Relaxed structures: NaFeAs

A uniaxial stress strained NaFeAs along [001]. Positive strain is tensile. Indices refer to the conventional cell of the ordered crystal (P4/nmm). The atoms and the rest of the lattice relaxed, so that the only stress is the imposed one.

NaFeAs (P4/nmm), relaxed in PBE (VASP) (doubtful):
{"group": "P4/nmm", "origin": 2, "cell": {"a": 3.926, "c": 6.895}, "sites": [["As", "2c", 0.25, 0.25, 0.8145], ["Fe", "2a", 0.25, 0.75, 0], ["Na", "2c", 0.25, 0.25, 0.3468]]}

NaFeAs (P4/nmm), relaxed in r2SCAN (GPAW) (doubtful):
{"group": "P4/nmm", "origin": 2, "cell": {"a": 3.894, "c": 6.851}, "sites": [["As", "2c", 0.25, 0.25, 0.8139], ["Fe", "2a", 0.25, 0.75, 0], ["Na", "2c", 0.25, 0.25, 0.3475]]}

NaFeAs (P4/nmm), relaxed in WC (SIESTA) (doubtful):
{"group": "P4/nmm", "origin": 2, "cell": {"a": 3.88, "c": 6.858}, "sites": [["As", "2c", 0.25, 0.25, 0.8095], ["Fe", "2a", 0.25, 0.75, 0], ["Na", "2c", 0.25, 0.25, 0.3484]]}

NaFeAs (P4/nmm), -2% uniaxial strain along [001], relaxed in PBE (VASP) (doubtful):
{"group": "P4/nmm", "origin": 2, "cell": {"a": 3.942, "c": 6.755}, "sites": [["As", "2c", 0.25, 0.25, 0.8126], ["Fe", "2a", 0.25, 0.75, 0], ["Na", "2c", 0.25, 0.25, 0.3483]]}

NaFeAs (P4/nmm), -1% uniaxial strain along [001], relaxed in PBE (VASP) (doubtful):
{"group": "P4/nmm", "origin": 2, "cell": {"a": 3.934, "c": 6.824}, "sites": [["As", "2c", 0.25, 0.25, 0.8136], ["Fe", "2a", 0.25, 0.75, 0], ["Na", "2c", 0.25, 0.25, 0.3476]]}

NaFeAs (P4/nmm), +1% uniaxial strain along [001], relaxed in PBE (VASP) (doubtful):
{"group": "P4/nmm", "origin": 2, "cell": {"a": 3.919, "c": 6.962}, "sites": [["As", "2c", 0.25, 0.25, 0.8156], ["Fe", "2a", 0.25, 0.75, 0], ["Na", "2c", 0.25, 0.25, 0.3459]]}

NaFeAs (P4/nmm), +2% uniaxial strain along [001], relaxed in PBE (VASP) (doubtful):
{"group": "P4/nmm", "origin": 2, "cell": {"a": 3.913, "c": 7.031}, "sites": [["As", "2c", 0.25, 0.25, 0.8168], ["Fe", "2a", 0.25, 0.75, 0], ["Na", "2c", 0.25, 0.25, 0.3449]]}

NaFeAs (P4/nmm), +2% uniaxial strain along [001], relaxed in r2SCAN (GPAW) (doubtful):
{"group": "P4/nmm", "origin": 2, "cell": {"a": 3.881, "c": 6.986}, "sites": [["As", "2c", 0.25, 0.25, 0.8161], ["Fe", "2a", 0.25, 0.75, 0], ["Na", "2c", 0.25, 0.25, 0.3455]]}

NaFeAs (P4/nmm), +2% uniaxial strain along [001], relaxed in WC (SIESTA) (doubtful):
{"group": "P4/nmm", "origin": 2, "cell": {"a": 3.866, "c": 6.996}, "sites": [["As", "2c", 0.25, 0.25, 0.8116], ["Fe", "2a", 0.25, 0.75, 0], ["Na", "2c", 0.25, 0.25, 0.3472]]}

NaFeAs (P4/nmm), +2% uniaxial strain along [001], other dimensions held, relaxed in PBE (VASP) (doubtful):
{"group": "P4/nmm", "origin": 2, "cell": {"a": 3.926, "c": 7.031}, "sites": [["As", "2c", 0.25, 0.25, 0.8177], ["Fe", "2a", 0.25, 0.75, 0], ["Na", "2c", 0.25, 0.25, 0.344]]}
